Relaxed structures: CdZnSe2

One point defect at a time was put into strained CdZnSe2: Zn vacancy; Cd-on-Zn antisite; Se vacancy. The perfect cell has 32 atoms. Its lattice was held, and the atoms relaxed.

CdZnSe2 (P-4m2), under +3% of biaxial strain in the (001) plane, relaxed in PBEsol (VASP):
{"group": "P-4m2", "cell": {"a": 4.243, "c": 5.693}, "sites": [["Cd", "1a", 0, 0, 0], ["Se", "2g", 0, 0.5, 0.2742], ["Zn", "1c", 0.5, 0.5, 0.5]]}

A neutral Zn vacancy in CdZnSe2 (P-4m2), under +3% of biaxial strain in the (001) plane, 32-atom cell, spin-polarized, relaxed in PBEsol (VASP):
{"group": "I-42m", "cell": {"a": 12.0, "c": 11.386}, "sites": [["Cd", "16j", 0.0042, 0.2472, 0.7425], ["Se", "8i", 0.1227, 0.1227, 0.1181], ["Se", "8i", 0.1251, 0.1251, 0.6027], ["Se", "16j", 0.124, 0.3731, 0.8866], ["Zn", "2a", 0, 0, 0], ["Zn", "4c", 0, 0.5, 0], ["Zn", "8i", 0.2481, 0.2481, 0.0058]]}

A neutral Cd-on-Zn antisite in CdZnSe2 (P-4m2), under +3% of biaxial strain in the (001) plane, 32-atom cell, relaxed in PBEsol (VASP):
{"group": "I-42m", "cell": {"a": 12.0, "c": 11.386}, "sites": [["Cd", "2b", 0, 0, 0.5], ["Cd", "16j", 0.0006, 0.2527, 0.2487], ["Se", "8i", 0.1233, 0.1233, 0.1145], ["Se", "8i", 0.1331, 0.1331, 0.6198], ["Se", "16j", 0.1247, 0.3749, 0.3885], ["Zn", "2a", 0, 0, 0], ["Zn", "4c", 0, 0.5, 0], ["Zn", "8i", 0.2466, 0.2466, 0.0007]]}

A neutral Se vacancy in CdZnSe2 (P-4m2), under +3% of biaxial strain in the (001) plane, 32-atom cell, relaxed in PBEsol (VASP):
{"group": "Fmm2", "cell": {"a": 16.97, "b": 16.97, "c": 11.386}, "sites": [["Cd", "8c", 0, 0.0832, 0.6478], ["Cd", "8c", 0, 0.1292, 0.1285], ["Cd", "16e", 0.2463, 0.1289, 0.6189], ["Se", "4a", 0, 0, 0.2582], ["Se", "8b", 0.25, 0.25, 0.2632], ["Se", "8c", 0, 0.2367, 0.7502], ["Se", "8d", 0.2438, 0, 0.2525], ["Se", "16e", 0.1187, 0.1245, 0.4898], ["Se", "16e", 0.1243, 0.1255, 0.9856], ["Zn", "8d", 0.1229, 0, 0.3763], ["Zn", "8d", 0.1512, 0, 0.8932], ["Zn", "16e", 0.1206, 0.2472, 0.3699]]}
